LiAgBiNbO6 (R3)

This crystal was derived from Li2TaNbO6 (R3; itself made from LiNbO3 by substitution) by replacing Ta by Bi, then replacing 50% of the Li by Ag in an ordered pattern.

We optimised the atoms and lattice with plane-wave PBEsol in VASP, keeping the symmetry. We then ran the hybrid HSE06@PBE (GPAW) and r2SCAN (VASP) on the result. For comparison we relaxed it with the machine-learned potential MACE-MPA-0.

Computing times, on virtual CPUs of a shared server
Method | k-points | One run
PBEsol (VASP) | 7×7×7 | not given
r2SCAN (VASP) | 7×7×7 | not given
HSE06@PBE (GPAW) | 4×4×4 | 3.3 min on 8 CPUs
MACE-MPA-0 | n/a | under 1 s on 1 CPU
One run is the wall time to compute the 10-atom cell from scratch, at fixed geometry with those k-points, plus any analysis of its bands, orbitals and charges, which differs between methods.

Spin-orbit coupling is left out of the properties listed below, though the crystal holds Bi.

The crystal is trigonal (R3). Its primitive cell in fractional coordinates:
a, b, c = 5.633, 5.633, 5.633 Å; α, β, γ = 58.15°, 58.15°, 58.15°
Ag 0.7556 0.7556 0.7556
Li 0.2084 0.2084 0.2084
O 0.2524 0.6445 0.8947
O 0.6445 0.8947 0.2524
O 0.8947 0.2524 0.6445
O 0.3486 0.1483 0.7983
O 0.7983 0.3486 0.1483
O 0.1483 0.7983 0.3486
Nb 0.9986 0.9986 0.9986
Bi 0.5069 0.5069 0.5069

Li has 6 O at 2.17 to 2.20 Å; Nb has 6 O at 1.93 to 2.07 Å; Ag has 3 O at 2.20 Å.

Property | Method and value
Band gap (eV) | PBEsol gives 0.28, HSE06@PBE gives 1.24, r2SCAN gives 0.38
Formation energy (eV/atom) | PBEsol gives −1.590, MACE-MPA-0 gives −1.630
Volume per atom (Å³) | PBEsol gives 12.11, MACE-MPA-0 gives 12.84
Bulk modulus (GPa) | MACE-MPA-0 gives 96

At 0 K, MACE-MPA-0 finds no imaginary vibration in a supercell of 80 atoms.